Relaxed structures: W2ReS6

Sheets with different numbers of (001) layers were taken from layered W2ReS6, stacked as in the bulk. Indices refer to the conventional cell of the ordered crystal (Cm). On the hexagonal axes of the simpler crystal in which W and Re aren't told apart, (001) is of the type {0001}. Each sheet stands free in vacuum, and its atoms and in-plane lattice relaxed.

W2ReS6 (Cm), relaxed in r2SCAN+D3(BJ) (VASP):
{"group": "Cm", "cell": {"a": 16.413, "b": 3.2, "c": 6.394, "beta": 106.52}, "sites": [["Re", "2a", 0.3326, 0, 0.9982], ["S", "2a", 0.0271, 0.5, 0.7433], ["S", "2a", 0.0835, 0.5, 0.2524], ["S", "2a", 0.1944, 0, 0.7451], ["S", "2a", 0.2505, 0, 0.2508], ["S", "2a", 0.3603, 0.5, 0.7482], ["S", "2a", 0.4155, 0.5, 0.2477], ["W", "2a", 0.0011, 0, 0.998], ["W", "2a", 0.1665, 0.5, 0.9979]]}

W2ReS6 (Cm), relaxed in rev-vdW-DF2 (VASP):
{"group": "Cm", "cell": {"a": 16.334, "b": 3.161, "c": 6.434, "beta": 106.26}, "sites": [["Re", "2a", 0.1669, 0.5, 0.0016], ["S", "2a", 0.0836, 0, 0.7447], ["S", "2a", 0.1403, 0, 0.2593], ["S", "2a", 0.2491, 0.5, 0.7457], ["S", "2a", 0.3056, 0.5, 0.2586], ["S", "2a", 0.4163, 0, 0.7441], ["S", "2a", 0.4734, 0, 0.2601], ["W", "2a", 0.3336, 0, 0.0022], ["W", "2a", 0.4998, 0.5, 0.002]]}

A sheet of W2ReS6 (Cm), 1 layer, relaxed in r2SCAN+D3(BJ) (VASP):
9
Lattice="8.3935 -0.0273 0 -0.6162 3.184 0 0 0 16.1868" pbc="T T F"
S 0.589 1.766 6.545
S 3.6 0.697 6.558
S 5.963 2.806 6.593
W 0.024 0.005 8.093
Re 5.387 1.042 8.093
W 2.389 2.114 8.093
S 3.6 0.697 9.628
S 0.589 1.766 9.64
S 5.963 2.806 9.593

A sheet of W2ReS6 (Cm), 1 layer, relaxed in rev-vdW-DF2 (VASP):
9
Lattice="8.2907 -0.0077 0 -0.6014 3.1079 0 0 0 16.1868" pbc="T T F"
S 3.565 0.69 6.516
S 0.58 1.724 6.512
S 5.901 2.754 6.483
Re 5.349 1.035 8.093
W 2.372 2.071 8.093
W 7.669 3.096 8.093
S 3.565 0.69 9.67
S 0.58 1.724 9.674
S 5.901 2.754 9.703

A sheet of W2ReS6 (Cm), 2 layers, relaxed in r2SCAN+D3(BJ) (VASP):
18
Lattice="8.3748 -0.0208 0 -0.6124 3.1645 0 0 0 22.3627" pbc="T T F"
S 3.589 0.695 6.569
S 0.582 1.754 6.555
S 5.949 2.793 6.595
W 0.015 0.003 8.111
Re 5.373 1.04 8.109
W 2.378 2.102 8.109
S 5.95 2.793 9.632
S 3.588 0.694 9.651
S 0.583 1.754 9.665
S 5.377 1.041 12.705
S 2.378 2.102 12.7
S 7.736 3.139 12.736
W 1.809 0.35 14.251
Re 7.149 1.384 14.251
W 4.175 2.449 14.253
S 5.377 1.041 15.799
S 2.376 2.101 15.805
S 7.736 3.139 15.761

A sheet of W2ReS6 (Cm), 2 layers, relaxed in rev-vdW-DF2 (VASP):
18
Lattice="8.3092 -0.0021 0 -0.6007 3.104 0 0 0 22.3627" pbc="T T F"
S 3.569 0.691 6.506
S 0.583 1.723 6.495
S 5.918 2.755 6.501
W 0 0 8.087
Re 5.344 1.034 8.081
W 2.369 2.068 8.083
S 3.569 0.691 9.669
S 0.585 1.723 9.68
S 5.921 2.756 9.688
S 5.336 1.033 12.691
S 2.357 2.066 12.687
S 7.684 3.097 12.673
W 1.767 0.342 14.274
Re 7.107 1.375 14.278
W 4.143 2.412 14.28
S 5.338 1.033 15.86
S 2.352 2.065 15.862
S 7.683 3.097 15.861
